Relaxed structures: CuGePSe

Films of CuGePSe with (11-20) faces were cut to different thicknesses. Each has the bulk's composition, and bare surfaces. Indices refer to the conventional cell of the ordered crystal (R3m). The in-plane lattice was held at the bulk's, and all atoms relaxed.

The (11-20) surface of CuGePSe (R3m), 5.8 Å film, relaxed in r2SCAN:
12
Lattice="6.7281 0.008 0 -2.2065 6.2863 0 0 0 16.8357" pbc="T T F"
Se -0.924 5.466 6.221
P 3.401 2.414 6.402
Ge 3.205 0.222 7.033
Cu 5.352 3.31 6.986
Se 0.117 2.189 8.418
Ge 2.384 3.025 8.418
P 2.609 5.427 8.418
Cu -1.889 6.009 8.418
Ge 3.205 0.222 9.803
Cu 5.352 3.31 9.85
P 3.401 2.414 10.433
Se -0.924 5.466 10.614

The (11-20) surface of CuGePSe (R3m), 5.8 Å film, relaxed in PBEsol:
12
Lattice="6.6865 0 0 -2.2003 6.2686 0 0 0 16.8357" pbc="T T F"
Se -0.948 5.439 6.218
P 3.385 2.416 6.395
Cu 5.309 3.32 7.048
Ge 3.175 0.226 7.059
Se 0.101 2.138 8.418
Ge 2.37 3.009 8.418
P 2.616 5.409 8.418
Cu -1.842 5.959 8.418
Ge 3.175 0.226 9.776
Cu 5.309 3.32 9.788
P 3.385 2.416 10.441
Se -0.948 5.439 10.618

The (11-20) surface of CuGePSe (R3m), 9.6 Å film, relaxed in r2SCAN:
20
Lattice="6.7281 0.008 0 -2.2065 6.2863 0 0 0 20.6713" pbc="T T F"
Se -0.941 5.489 6.102
P 3.37 2.439 6.461
Ge 3.133 0.226 6.987
Cu 5.304 3.379 6.963
Cu -2.014 6.126 8.223
Se 0.05 2.259 8.387
Ge 2.28 3.067 8.412
P 2.524 5.481 8.403
P 3.54 2.404 10.336
Cu 5.641 3.076 10.336
Se -0.94 5.471 10.336
Ge 1.306 6.284 10.336
Se 0.05 2.259 12.284
Ge 2.28 3.067 12.26
P 2.524 5.481 12.268
Cu -2.014 6.126 12.448
Ge 3.133 0.226 13.684
Cu 5.304 3.379 13.708
P 3.37 2.439 14.211
Se -0.941 5.489 14.569

The (11-20) surface of CuGePSe (R3m), 9.6 Å film, relaxed in PBEsol:
20
Lattice="6.6865 0 0 -2.2003 6.2686 0 0 0 20.6713" pbc="T T F"
Se -0.969 5.428 6.099
P 3.322 2.422 6.47
Cu 5.239 3.353 7.011
Ge 3.047 0.225 7.087
Cu -1.929 6.113 8.211
Se 0.024 2.238 8.406
Ge 2.263 3.069 8.428
P 2.546 5.477 8.408
Ge 3.537 0.007 10.336
P 3.531 2.411 10.336
Cu -1.062 3.087 10.336
Se -0.929 5.46 10.336
Ge 2.263 3.069 12.244
Se 0.024 2.238 12.265
P 2.546 5.477 12.264
Cu -1.929 6.113 12.46
Ge 3.047 0.225 13.584
Cu 5.239 3.353 13.66
P 3.322 2.422 14.201
Se -0.969 5.428 14.572

The (11-20) surface of CuGePSe (R3m), 13.4 Å film, relaxed in r2SCAN:
28
Lattice="6.7281 0.008 0 -2.2065 6.2863 0 0 0 24.507" pbc="T T F"
Se -0.954 5.486 6.052
P 3.348 2.45 6.493
Ge 3.069 0.24 7.032
Cu 5.289 3.394 6.953
Cu -2.038 6.14 8.154
Se 0.039 2.269 8.367
Ge 2.263 3.093 8.435
P 2.49 5.508 8.431
Cu 5.632 3.105 10.296
Se -0.985 5.489 10.263
P 3.545 2.398 10.359
Ge 1.257 6.276 10.368
Se 0.044 2.342 12.253
Ge 2.283 3.089 12.253
P 2.521 5.503 12.253
Cu -2.119 6.234 12.253
P 3.545 2.398 14.148
Ge 1.257 6.276 14.139
Cu 5.632 3.105 14.211
Se -0.985 5.489 14.244
Se 0.039 2.269 16.14
Ge 2.263 3.093 16.072
P 2.49 5.508 16.076
Cu -2.038 6.14 16.353
Ge 3.069 0.24 17.475
Cu 5.289 3.394 17.554
P 3.348 2.45 18.014
Se -0.954 5.486 18.455

The (11-20) surface of CuGePSe (R3m), 13.4 Å film, relaxed in PBEsol:
28
Lattice="6.6865 0 0 -2.2003 6.2686 0 0 0 24.507" pbc="T T F"
Se -0.996 5.4 6.049
P 3.29 2.419 6.514
Cu 5.217 3.346 7.009
Ge 2.919 0.238 7.184
Cu -1.945 6.126 8.15
Se 0.02 2.245 8.395
P 2.502 5.51 8.441
Ge 2.252 3.107 8.457
Cu -1.065 3.112 10.297
Se -0.983 5.477 10.276
P 3.537 2.399 10.365
Ge 1.283 6.264 10.373
Se 0.017 2.348 12.253
Ge 2.281 3.082 12.253
P 2.541 5.488 12.253
Cu -2.063 6.251 12.253
P 3.537 2.399 14.142
Ge 1.283 6.264 14.134
Cu -1.065 3.112 14.21
Se -0.983 5.477 14.231
Ge 2.252 3.107 16.05
Se 0.02 2.245 16.112
P 2.502 5.51 16.066
Cu -1.945 6.126 16.357
Ge 2.919 0.238 17.323
Cu 5.217 3.346 17.498
P 3.29 2.419 17.993
Se -0.996 5.4 18.458

The (11-20) surface of CuGePSe (R3m), 17.3 Å film, relaxed in r2SCAN:
36
Lattice="6.7281 0.008 0 -2.2065 6.2863 0 0 0 28.3426" pbc="T T F"
Se -0.96 5.49 6.03
P 3.334 2.461 6.505
Cu 5.278 3.407 6.948
Ge 3.038 0.253 7.051
Cu -2.051 6.149 8.126
Se 0.028 2.276 8.357
Ge 2.251 3.107 8.445
P 2.473 5.522 8.44
Se -1.001 5.49 10.229
Cu 5.623 3.109 10.285
P 3.537 2.405 10.375
Ge 1.239 6.281 10.38
Se 0.047 2.344 12.234
Cu -2.149 6.242 12.194
Ge 2.281 3.1 12.273
P 2.496 5.512 12.28
P 3.562 2.383 14.171
Cu -1.094 3.117 14.171
Se -1.023 5.497 14.171
Ge 1.214 6.256 14.171
Se 0.047 2.344 16.109
Ge 2.281 3.1 16.069
P 2.496 5.512 16.063
Cu -2.149 6.242 16.149
P 3.537 2.405 17.967
Ge 1.239 6.281 17.963
Cu 5.623 3.109 18.057
Se -1.001 5.49 18.114
Ge 2.251 3.107 19.898
P 2.473 5.522 19.903
Se 0.028 2.276 19.986
Cu -2.051 6.149 20.217
Ge 3.038 0.253 21.292
Cu 5.278 3.407 21.394
P 3.334 2.461 21.838
Se -0.96 5.49 22.313

The (11-20) surface of CuGePSe (R3m), 17.3 Å film, relaxed in PBEsol:
36
Lattice="6.6865 0 0 -2.2003 6.2686 0 0 0 28.3426" pbc="T T F"
Se -1.006 5.402 6.033
P 3.273 2.429 6.538
Cu 5.203 3.361 7.013
Ge 2.868 0.254 7.223
Cu -1.965 6.133 8.131
Se 0.007 2.25 8.392
Ge 2.237 3.124 8.475
P 2.479 5.525 8.457
Se -1.004 5.471 10.249
Cu -1.077 3.109 10.295
P 3.527 2.402 10.389
Ge 1.26 6.265 10.392
Se 0.022 2.341 12.241
Cu -2.1 6.251 12.199
Ge 2.278 3.089 12.283
P 2.509 5.494 12.293
P 3.561 2.374 14.171
Cu -1.058 3.132 14.171
Se -1.036 5.486 14.171
Ge 1.224 6.235 14.171
P 2.509 5.494 16.05
Se 0.022 2.341 16.101
Ge 2.278 3.089 16.06
Cu -2.1 6.251 16.144
P 3.527 2.402 17.954
Cu -1.077 3.109 18.047
Ge 1.26 6.265 17.95
Se -1.004 5.471 18.094
Ge 2.237 3.124 19.868
P 2.479 5.525 19.886
Se 0.007 2.25 19.95
Cu -1.965 6.133 20.212
Ge 2.868 0.254 21.12
Cu 5.203 3.361 21.33
P 3.273 2.429 21.805
Se -1.006 5.402 22.31
